Relaxed structures: HfCo2

One point defect at a time was put into HfCo2: Co vacancy; Hf vacancy; Co-on-Hf antisite. The perfect cell has 24 atoms. Its lattice was held, and the atoms relaxed.

HfCo2 (Fd-3m), spin-polarized, relaxed in PBE (VASP):
{"group": "Fd-3m", "origin": 2, "cell": {"a": 6.867}, "sites": [["Co", "16c", 0, 0, 0], ["Hf", "8b", 0.125, 0.125, 0.625]]}

A neutral Co vacancy in HfCo2 (Fd-3m), 24-atom cell, spin-polarized, relaxed in PBE (VASP):
{"group": "R-3m", "cell": {"a": 9.711, "c": 11.893}, "sites": [["Co", "9e", 0, 0.5, 0], ["Co", "18g", 0, 0.2507, 0.5], ["Co", "18h", 0.0821, 0.1643, 0.1643], ["Hf", "6c", 0, 0, 0.3762], ["Hf", "18h", 0.001, 0.5005, 0.3758]]}

A neutral Hf vacancy in HfCo2 (Fd-3m), 24-atom cell, spin-polarized, relaxed in PBE (VASP):
{"group": "P-43m", "cell": {"a": 6.867}, "sites": [["Co", "4e", 0.3768, 0.3768, 0.3768], ["Co", "12i", 0.1322, 0.1322, 0.3858], ["Hf", "3c", 0, 0.5, 0.5], ["Hf", "4e", 0.2111, 0.2111, 0.7889]]}

A neutral Co-on-Hf antisite in HfCo2 (Fd-3m), 24-atom cell, spin-polarized, relaxed in PBE (VASP):
{"group": "P-43m", "cell": {"a": 6.867}, "sites": [["Co", "1a", 0, 0, 0], ["Co", "4e", 0.3765, 0.3765, 0.3765], ["Co", "12i", 0.1266, 0.1266, 0.376], ["Hf", "3c", 0, 0.5, 0.5], ["Hf", "4e", 0.2294, 0.2294, 0.7706]]}
